Hf3Rh (Pm-3n)

This crystal was derived from Nb3Rh (Pm-3n) by replacing Nb by Hf.

How was it computed?
The geometry is from PBEsol (VASP, 450 eV cutoff) under symmetry constraints. Single-point runs followed with the hybrid HSE06 (VASP). Values from the machine-learned potential PET-OMat-S follow a separate relaxation.

Computing times, on virtual CPUs of a shared Intel Xeon server
Method | k-points | One run
PBEsol (VASP) | 7×7×7 | 55 s on 1 CPU
r2SCAN (VASP) | 7×7×7 | 2 min on 1 CPU
MS-B86bl (VASP) | 7×7×7 | 2.2 min on 1 CPU
HSE06 (VASP) | 6×6×6 | 5.7 min on 16 CPUs
HSEsol (VASP) | 6×6×6 | 5.9 min on 16 CPUs
PET-OMat-S | n/a | under 1 s on 1 CPU
One run is the wall time to compute the 8-atom cell from scratch, at fixed geometry with those k-points, plus any analysis of its bands, orbitals and charges, which differs between methods. HSE06 (VASP) takes its exact exchange from every second k-point along each axis. HSEsol (VASP) takes its exact exchange from every second k-point along each axis.

A machine-learned potential finds that this structure, once disturbed, distorts and gains at least 21 meV per atom. HSE06 tends to make a metal's bands too wide and its moments too large, so a GGA is often nearer to measurement. The density of states is a broadened average over interpolated bands, and can be 20% or more from the value at the Fermi level itself.

What does the calculation predict?
Formation energy (eV/atom): PBEsol gives −0.323, PET-OMat-S gives −0.301
Volume per atom (Å³): PBEsol gives 18.72, PET-OMat-S gives 19.55
Density of states at E_F (states/eV per atom): PBEsol gives 1.16, HSE06 gives 0.74
Highest phonon at Γ (cm⁻¹): PBEsol gives 212, PET-OMat-S gives 207

It has no band gap in PBEsol, and the states at the Fermi level are mainly Hf d. It has none in HSE06 or HSEsol either.

What is known of its stability?
At 0 K, PBEsol finds it unstable against strain.

Where are the atoms?
The crystal is cubic (Pm-3n). Its primitive cell in JSON:
{"lattice_angstrom": [[5.3105, 0.0, 0.0], [0.0, 5.3105, 0.0], [0.0, 0.0, 5.3105]], "species": ["Hf", "Hf", "Hf", "Hf", "Hf", "Hf", "Rh", "Rh"], "fractional": [[0.25, 0.0, 0.5], [0.75, 0.0, 0.5], [0.5, 0.75, 0.0], [0.5, 0.25, 0.0], [0.0, 0.5, 0.75], [0.0, 0.5, 0.25], [0.0, 0.0, 0.0], [0.5, 0.5, 0.5]]}